Relaxed structures: Ag2ReTcO8

One point defect at a time was put into Ag2ReTcO8: O vacancy (next to 1 Tc); Ag vacancy (site 1 of 2). The perfect cell has 24 atoms. Its lattice was held, and the atoms relaxed.

Ag2ReTcO8 (I-4), relaxed in r2SCAN:
{"group": "I-4", "cell": {"a": 5.329, "c": 11.585}, "sites": [["Ag", "2a", 0, 0, 0], ["Ag", "2c", 0, 0.5, 0.25], ["O", "8g", 0.1357, 0.233, 0.4157], ["O", "8g", 0.1366, 0.7301, 0.834], ["Re", "2b", 0, 0, 0.5], ["Tc", "2d", 0, 0.5, 0.75]]}

A neutral O vacancy (next to 1 Tc) in Ag2ReTcO8 (I-4), 24-atom cell, relaxed in r2SCAN:
23
Lattice="-5.7925 0 -3.7682 -5.7925 0 3.7682 0 7.5365 0" pbc="T T T"
Re -5.775 3.809 -3.743
O -4.812 4.075 -2.325
O -7.716 7.022 -2.2
Ag -8.657 1.837 -1.824
Tc -8.655 5.606 -1.849
O -7.641 4.248 -1.523
O -4.754 7.132 -1.345
Ag -1.249 0.042 -0.683
O -3.757 2.201 -0.452
O -9.623 5.909 -0.471
O -0.899 5.239 -0.355
O -6.678 1.43 -0.343
Re -5.736 0.006 0.011
Ag -5.72 3.754 0.022
O -1.021 2.448 0.325
O -6.765 6.19 0.4
O -3.829 5.245 0.533
O -9.387 1.385 0.602
O -4.77 0.347 1.411
O -7.613 3.374 1.537
Ag -8.749 5.685 1.83
Tc -8.542 1.979 1.942
O -4.765 3.369 2.453

A neutral O vacancy (next to 1 Tc) in Ag2ReTcO8 (I-4), 24-atom cell, relaxed in PBE:
23
Lattice="-5.7993 0 -3.9182 -5.7993 0 3.9182 0 7.8365 0" pbc="T T T"
Re -5.753 3.962 -3.879
O -4.781 4.322 -2.468
O -7.718 7.206 -2.349
Ag -8.664 1.891 -1.929
Tc -8.669 5.802 -1.935
O -7.638 4.457 -1.555
O -4.75 7.405 -1.321
Ag -1.397 0.042 -0.641
O -9.623 6.179 -0.552
O -3.776 2.395 -0.522
O -6.725 1.412 -0.43
O -0.903 5.359 -0.415
Re -5.762 0.02 0.018
Ag -5.733 3.916 -0.025
O -0.987 2.6 0.41
O -6.785 6.499 0.455
O -3.883 5.404 0.634
O -9.397 1.415 0.728
O -4.783 0.451 1.397
O -7.495 3.314 1.603
Ag -8.791 6.053 1.788
Tc -8.545 2.028 2.062
O -4.713 3.476 2.642

A neutral Ag vacancy (site 1 of 2) in Ag2ReTcO8 (I-4), 24-atom cell, spin-polarized, relaxed in r2SCAN:
23
Lattice="-5.7925 0 -3.7682 -5.7925 0 3.7682 0 7.5365 0" pbc="T T T"
O -5.066 4.125 -2.406
O -7.715 6.957 -2.091
Ag -8.564 1.845 -1.768
Tc -8.688 5.606 -1.737
O -7.73 4.181 -1.45
O -4.603 7.11 -1.352
O -3.944 2.25 -0.701
O -6.582 1.378 -0.405
O -1.266 5.158 -0.366
O -9.561 5.931 -0.285
Re -5.592 0 0
Ag -5.707 3.768 0
Re -0.281 3.768 0
O -9.561 1.606 0.285
O -1.266 2.379 0.366
O -6.582 6.158 0.405
O -3.944 5.286 0.701
O -4.603 0.427 1.352
O -7.73 3.355 1.45
Tc -8.688 1.931 1.737
Ag -8.564 5.692 1.768
O -7.715 0.58 2.091
O -5.066 3.412 2.406

A neutral Ag vacancy (site 1 of 2) in Ag2ReTcO8 (I-4), 24-atom cell, spin-polarized, relaxed in PBE:
23
Lattice="-5.7993 0 -3.9182 -5.7993 0 3.9182 0 7.8365 0" pbc="T T T"
O -5.162 4.309 -2.569
O -7.699 7.105 -2.13
Ag -8.504 1.845 -1.808
Tc -8.693 5.778 -1.71
O -7.733 4.343 -1.439
O -4.548 7.315 -1.325
O -4.009 2.371 -0.923
O -6.549 1.357 -0.491
O -1.372 5.318 -0.401
O -9.52 6.161 -0.227
Re -5.548 0 0
Ag -5.677 3.918 0
Re -0.382 3.918 0
O -9.52 1.675 0.227
O -1.372 2.519 0.401
O -6.549 6.48 0.491
O -4.009 5.466 0.923
O -4.548 0.522 1.325
O -7.733 3.494 1.439
Tc -8.693 2.059 1.71
Ag -8.504 5.991 1.808
O -7.699 0.732 2.13
O -5.162 3.528 2.569
